Relaxed structures: NiNbGe2

One point defect at a time was put into NiNbGe2: Ge vacancy (4-fold site); Ni interstitial; Nb interstitial. The perfect cell has 32 atoms. Its lattice was held, and the atoms relaxed.

NiNbGe2 (P4/nmm), spin-polarized, relaxed in PBEsol:
{"group": "P4/nmm", "origin": 2, "cell": {"a": 3.652, "c": 8.734}, "sites": [["Ge", "2b", 0.25, 0.75, 0.5], ["Ge", "2c", 0.25, 0.25, 0.8283], ["Nb", "2c", 0.25, 0.25, 0.2667], ["Ni", "2a", 0.25, 0.75, 0]]}

A neutral Ge vacancy (4-fold site) in NiNbGe2 (P4/nmm), 32-atom cell, spin-polarized, relaxed in PBEsol:
{"group": "I4mm", "cell": {"a": 7.304, "c": 17.468}, "sites": [["Ge", "2a", 0, 0, 0.9134], ["Ge", "4b", 0, 0.5, 0.4154], ["Ge", "8c", 0.2477, 0.2477, 0.5846], ["Ge", "8d", 0, 0.2482, 0.253], ["Ge", "8d", 0, 0.2508, 0.7509], ["Nb", "2a", 0, 0, 0.1343], ["Nb", "2a", 0, 0, 0.6319], ["Nb", "4b", 0, 0.5, 0.1326], ["Nb", "8c", 0.2468, 0.2468, 0.8698], ["Ni", "8d", 0, 0.2357, 0.4933], ["Ni", "8d", 0, 0.2518, 0.001]]}

A neutral Ge vacancy (4-fold site) in NiNbGe2 (P4/nmm), 32-atom cell, spin-polarized, relaxed in r2SCAN (doubtful):
{"group": "I4mm", "cell": {"a": 7.322, "c": 17.701}, "sites": [["Ge", "2a", 0, 0, 0.9145], ["Ge", "4b", 0, 0.5, 0.4167], ["Ge", "8c", 0.2472, 0.2472, 0.5835], ["Ge", "8d", 0, 0.2481, 0.2532], ["Ge", "8d", 0, 0.2508, 0.751], ["Nb", "2a", 0, 0, 0.1355], ["Nb", "2a", 0, 0, 0.6333], ["Nb", "4b", 0, 0.5, 0.1336], ["Nb", "8c", 0.2454, 0.2454, 0.8688], ["Ni", "8d", 0, 0.2353, 0.4927], ["Ni", "8d", 0, 0.251, 0.0013]]}

A neutral Ni interstitial in NiNbGe2 (P4/nmm), 32-atom cell, spin-polarized, relaxed in PBEsol:
{"group": "I4mm", "cell": {"a": 7.304, "c": 17.468}, "sites": [["Ge", "2a", 0, 0, 0.4148], ["Ge", "2a", 0, 0, 0.9284], ["Ge", "4b", 0, 0.5, 0.4126], ["Ge", "8c", 0.2494, 0.2494, 0.5855], ["Ge", "8d", 0, 0.2461, 0.2505], ["Ge", "8d", 0, 0.2721, 0.7457], ["Nb", "2a", 0, 0, 0.1347], ["Nb", "2a", 0, 0, 0.6332], ["Nb", "4b", 0, 0.5, 0.1303], ["Nb", "8c", 0.2476, 0.2476, 0.3675], ["Ni", "2a", 0, 0, 0.8014], ["Ni", "8d", 0, 0.249, 0.4995], ["Ni", "8d", 0, 0.2583, 0.0014]]}

A neutral Ni interstitial in NiNbGe2 (P4/nmm), 32-atom cell, spin-polarized, relaxed in r2SCAN (doubtful):
{"group": "I4mm", "cell": {"a": 7.322, "c": 17.701}, "sites": [["Ge", "2a", 0, 0, 0.4159], ["Ge", "2a", 0, 0, 0.9272], ["Ge", "4b", 0, 0.5, 0.4137], ["Ge", "8c", 0.2492, 0.2492, 0.5847], ["Ge", "8d", 0, 0.2464, 0.2505], ["Ge", "8d", 0, 0.2716, 0.746], ["Nb", "2a", 0, 0, 0.1352], ["Nb", "2a", 0, 0, 0.634], ["Nb", "4b", 0, 0.5, 0.1315], ["Nb", "8c", 0.2471, 0.2471, 0.3666], ["Ni", "2a", 0, 0, 0.8015], ["Ni", "8d", 0, 0.2496, 0.4996], ["Ni", "8d", 0, 0.2564, 0.0012]]}

A neutral Nb interstitial in NiNbGe2 (P4/nmm), 32-atom cell, spin-polarized, relaxed in PBEsol:
{"group": "I4mm", "cell": {"a": 7.304, "c": 17.468}, "sites": [["Ge", "2a", 0, 0, 0.4137], ["Ge", "2a", 0, 0, 0.949], ["Ge", "4b", 0, 0.5, 0.4109], ["Ge", "8c", 0.247, 0.247, 0.5859], ["Ge", "8d", 0, 0.2434, 0.249], ["Ge", "8d", 0, 0.2813, 0.7401], ["Nb", "2a", 0, 0, 0.1317], ["Nb", "2a", 0, 0, 0.6345], ["Nb", "2a", 0, 0, 0.8101], ["Nb", "4b", 0, 0.5, 0.1284], ["Nb", "8c", 0.2455, 0.2455, 0.3667], ["Ni", "8d", 0, 0.2467, 0.4985], ["Ni", "8d", 0, 0.2726, 0.0051]]}

A neutral Nb interstitial in NiNbGe2 (P4/nmm), 32-atom cell, spin-polarized, relaxed in r2SCAN (doubtful):
{"group": "I4mm", "cell": {"a": 7.322, "c": 17.701}, "sites": [["Ge", "2a", 0, 0, 0.4161], ["Ge", "2a", 0, 0, 0.9463], ["Ge", "4b", 0, 0.5, 0.4131], ["Ge", "8c", 0.247, 0.247, 0.5849], ["Ge", "8d", 0, 0.2435, 0.2491], ["Ge", "8d", 0, 0.2821, 0.7399], ["Nb", "2a", 0, 0, 0.1327], ["Nb", "2a", 0, 0, 0.6349], ["Nb", "2a", 0, 0, 0.8087], ["Nb", "4b", 0, 0.5, 0.129], ["Nb", "8c", 0.2449, 0.2449, 0.3659], ["Ni", "8d", 0, 0.2479, 0.499], ["Ni", "8d", 0, 0.2686, 0.0052]]}
